Relaxed structures: AgAlTi2O6

In AgAlTi2O6, every Ti atom was replaced by Mn, Zr, Sn or Hf. Each began in the structure of AgAlTi2O6, and the atoms and the lattice relaxed within its symmetry.

AgAlZr2O6 (P4/mmm), held on the lattice of AgAlTi2O6, relaxed in PBE (GPAW):
{"group": "P4/mmm", "cell": {"a": 3.862, "c": 7.579}, "sites": [["Ag", "1d", 0.5, 0.5, 0.5], ["Al", "1c", 0.5, 0.5, 0], ["O", "1a", 0, 0, 0], ["O", "1b", 0, 0, 0.5], ["O", "4i", 0, 0.5, 0.1817], ["Zr", "2g", 0, 0, 0.2455]]}
